Relaxed structures: CoSb2

A uniaxial stress strained CoSb2 along [100]. Positive strain is tensile. The atoms and the rest of the lattice relaxed, so that the only stress is the imposed one.

CoSb2 (P21/c), -2.4% uniaxial strain along [100], relaxed in PBEsol (VASP):
{"group": "P2_1/c", "cell": {"a": 6.284, "b": 6.349, "c": 6.463, "beta": 115.72}, "sites": [["Co", "4e", 0.2698, 0.0009, 0.2866], ["Sb", "4e", 0.1493, 0.1421, 0.8775], ["Sb", "4e", 0.3469, 0.6467, 0.1668]]}

CoSb2 (P21/c), -1.2% uniaxial strain along [100], relaxed in PBEsol (VASP):
{"group": "P2_1/c", "cell": {"a": 6.361, "b": 6.335, "c": 6.469, "beta": 116.43}, "sites": [["Co", "4e", 0.2701, 0.001, 0.2845], ["Sb", "4e", 0.1476, 0.1418, 0.8738], ["Sb", "4e", 0.348, 0.6461, 0.1665]]}

CoSb2 (P21/c), +1.2% uniaxial strain along [100], relaxed in PBEsol (VASP):
{"group": "P2_1/c", "cell": {"a": 6.516, "b": 6.31, "c": 6.488, "beta": 117.89}, "sites": [["Co", "4e", 0.2704, 0.0011, 0.2809], ["Sb", "4e", 0.145, 0.1411, 0.8674], ["Sb", "4e", 0.3496, 0.6448, 0.1662]]}

CoSb2 (P21/c), +2.4% uniaxial strain along [100], relaxed in PBEsol (VASP):
{"group": "P2_1/c", "cell": {"a": 6.593, "b": 6.298, "c": 6.497, "beta": 118.47}, "sites": [["Co", "4e", 0.2706, 0.0012, 0.2797], ["Sb", "4e", 0.1437, 0.1406, 0.865], ["Sb", "4e", 0.3504, 0.6442, 0.1662]]}

CoSb2 (P21/c), +2.4% uniaxial strain along [100], relaxed in r2SCAN (VASP):
{"group": "P2_1/c", "cell": {"a": 6.639, "b": 6.358, "c": 6.537, "beta": 118.09}, "sites": [["Co", "4e", 0.2688, 0.0002, 0.2766], ["Sb", "4e", 0.1453, 0.139, 0.8633], ["Sb", "4e", 0.3502, 0.6424, 0.1644]]}

CoSb2 (P21/c), +2.4% uniaxial strain along [100], other dimensions held, relaxed in PBEsol (VASP):
{"group": "P2_1/c", "cell": {"a": 6.593, "b": 6.322, "c": 6.511, "beta": 117.72}, "sites": [["Co", "4e", 0.2703, 0.001, 0.2801], ["Sb", "4e", 0.1438, 0.1407, 0.8665], ["Sb", "4e", 0.3508, 0.6444, 0.1661]]}
